Relaxed structures: Sc2InAlN4

In Sc2InAlN4, a fraction x of the Al atoms was replaced by Ga. Every composition used one cell of 16 atoms with 2 of these sites, and the atoms and the lattice relaxed.

Sc4In2AlGaN8 (Fmm2), relaxed in PBEsol (VASP):
{"group": "Fmm2", "cell": {"a": 6.306, "b": 8.994, "c": 12.458}, "sites": [["Al", "4a", 0, 0, 0.1273], ["Ga", "4a", 0, 0, 0.6278], ["In", "8b", 0.25, 0.25, 0.4995], ["N", "8c", 0, 0.2369, 0.1271], ["N", "8c", 0, 0.2494, 0.8673], ["N", "8d", 0.2479, 0, 0.2483], ["N", "8d", 0.2489, 0, 0.0109], ["Sc", "4a", 0, 0, 0.3751], ["Sc", "4a", 0, 0, 0.8734], ["Sc", "8b", 0.25, 0.25, 0.2451]]}

Sc2InGaN4 (Pmm2), relaxed in r2SCAN (VASP):
{"group": "Pmm2", "cell": {"a": 3.184, "b": 4.528, "c": 6.281}, "sites": [["Ga", "1d", 0.5, 0.5, 0.7456], ["In", "1a", 0, 0, 0.0006], ["N", "1b", 0, 0.5, 0.501], ["N", "1b", 0, 0.5, 0.9814], ["N", "1c", 0.5, 0, 0.2635], ["N", "1c", 0.5, 0, 0.747], ["Sc", "1a", 0, 0, 0.5093], ["Sc", "1d", 0.5, 0.5, 0.2514]]}
